Relaxed structures: Ni8ZnSi2

Films of Ni8ZnSi2 with (001) faces were cut to different thicknesses. Each has the bulk's composition, and bare surfaces. Indices refer to the conventional cell of the ordered crystal (Immm). The in-plane lattice was held at the bulk's, and all atoms relaxed.

Ni8ZnSi2 (Immm), relaxed in PBEsol:
{"group": "Immm", "cell": {"a": 3.662, "b": 6.218, "c": 10.549}, "sites": [["Ni", "4g", 0, 0.3035, 0], ["Ni", "4i", 0, 0, 0.1501], ["Ni", "8l", 0, 0.2192, 0.3393], ["Si", "4j", 0, 0.5, 0.1919], ["Zn", "2b", 0, 0.5, 0.5]]}

The (001) surface of Ni8ZnSi2 (Immm), 5.3 Å film, spin-polarized, relaxed in r2SCAN:
11
Lattice="6.2266 0 0 0 3.667 0 0 0 17.0488" pbc="T T F"
Si 0 1.833 6.615
Ni 1.295 0 6.862
Ni 4.932 0 6.862
Ni 3.113 1.833 6.869
Zn 3.113 0 8.524
Ni 1.323 1.833 8.524
Ni 4.904 1.833 8.524
Ni 1.295 0 10.187
Ni 4.932 0 10.187
Ni 3.113 1.833 10.18
Si 0 1.833 10.434

The (001) surface of Ni8ZnSi2 (Immm), 5.3 Å film, spin-polarized, relaxed in PBEsol:
11
Lattice="6.2179 0 0 0 3.6616 0 0 0 17.0488" pbc="T T F"
Si 0 1.831 6.64
Ni 1.302 0 6.877
Ni 4.916 0 6.877
Ni 3.109 1.831 6.854
Zn 3.109 0 8.524
Ni 1.33 1.831 8.524
Ni 4.887 1.831 8.524
Ni 1.302 0 10.172
Ni 4.916 0 10.172
Ni 3.109 1.831 10.195
Si 0 1.831 10.408

The (001) surface of Ni8ZnSi2 (Immm), 10.6 Å film, relaxed in r2SCAN:
22
Lattice="6.2266 0 0 0 3.667 0 0 0 22.3238" pbc="T T F"
Si 0 1.833 6.61
Ni 1.293 0 6.836
Ni 4.933 0 6.836
Ni 3.113 1.833 6.882
Zn 3.113 0 8.458
Ni 1.268 1.833 8.52
Ni 4.959 1.833 8.52
Ni 3.113 1.833 10.141
Ni 1.394 0 10.217
Ni 4.832 0 10.217
Si 0 1.833 10.512
Si 3.113 0 11.812
Ni 1.719 1.833 12.106
Ni 4.508 1.833 12.106
Ni 0 0 12.183
Ni 1.846 0 13.804
Ni 4.381 0 13.804
Zn 0 1.833 13.866
Ni 0 0 15.442
Ni 1.82 1.833 15.488
Ni 4.407 1.833 15.488
Si 3.113 0 15.714

The (001) surface of Ni8ZnSi2 (Immm), 10.6 Å film, relaxed in PBEsol:
22
Lattice="6.2179 0 0 0 3.6616 0 0 0 22.3238" pbc="T T F"
Si 0 1.831 6.616
Ni 1.293 0 6.855
Ni 4.925 0 6.855
Ni 3.109 1.831 6.894
Zn 3.109 0 8.468
Ni 1.263 1.831 8.529
Ni 4.955 1.831 8.529
Ni 3.109 1.831 10.141
Ni 1.386 0 10.211
Ni 4.832 0 10.211
Si 0 1.831 10.524
Si 3.109 0 11.799
Ni 1.723 1.831 12.112
Ni 4.495 1.831 12.112
Ni 0 0 12.182
Ni 1.846 0 13.795
Ni 4.372 0 13.795
Zn 0 1.831 13.856
Ni 0 0 15.43
Ni 1.816 1.831 15.469
Ni 4.402 1.831 15.469
Si 3.109 0 15.708

The (001) surface of Ni8ZnSi2 (Immm), 15.8 Å film, relaxed in r2SCAN:
33
Lattice="6.2266 0 0 0 3.667 0 0 0 27.5989" pbc="T T F"
Si 0 1.833 6.597
Ni 1.294 0 6.825
Ni 4.933 0 6.825
Ni 3.113 1.833 6.871
Zn 3.113 0 8.446
Ni 1.266 1.833 8.51
Ni 4.961 1.833 8.51
Ni 3.113 1.833 10.118
Ni 1.387 0 10.21
Ni 4.84 0 10.21
Si 0 1.833 10.51
Si 3.113 0 11.787
Ni 1.736 1.833 12.09
Ni 4.491 1.833 12.09
Ni 0 0 12.195
Ni 1.884 0 13.799
Ni 4.343 0 13.799
Zn 0 1.833 13.799
Ni 0 0 15.404
Ni 1.736 1.833 15.509
Ni 4.491 1.833 15.509
Si 3.113 0 15.812
Si 0 1.833 17.088
Ni 1.387 0 17.389
Ni 4.84 0 17.389
Ni 3.113 1.833 17.481
Ni 1.266 1.833 19.089
Ni 4.961 1.833 19.089
Zn 3.113 0 19.153
Ni 3.113 1.833 20.728
Ni 1.294 0 20.774
Ni 4.933 0 20.774
Si 0 1.833 21.002

The (001) surface of Ni8ZnSi2 (Immm), 15.8 Å film, relaxed in PBEsol:
33
Lattice="6.2179 0 0 0 3.6616 0 0 0 27.5989" pbc="T T F"
Si 0 1.831 6.611
Ni 1.293 0 6.852
Ni 4.925 0 6.852
Ni 3.109 1.831 6.891
Zn 3.109 0 8.463
Ni 1.261 1.831 8.527
Ni 4.957 1.831 8.527
Ni 3.109 1.831 10.126
Ni 1.379 0 10.212
Ni 4.839 0 10.212
Si 0 1.831 10.53
Si 3.109 0 11.782
Ni 1.739 1.831 12.104
Ni 4.479 1.831 12.104
Ni 0 0 12.201
Ni 1.884 0 13.799
Ni 4.334 0 13.799
Zn 0 1.831 13.799
Ni 0 0 15.398
Ni 1.739 1.831 15.495
Ni 4.479 1.831 15.495
Si 3.109 0 15.817
Si 0 1.831 17.069
Ni 1.379 0 17.387
Ni 4.839 0 17.387
Ni 3.109 1.831 17.473
Zn 3.109 0 19.136
Ni 1.261 1.831 19.072
Ni 4.957 1.831 19.072
Ni 1.293 0 20.747
Ni 4.925 0 20.747
Ni 3.109 1.831 20.708
Si 0 1.831 20.988
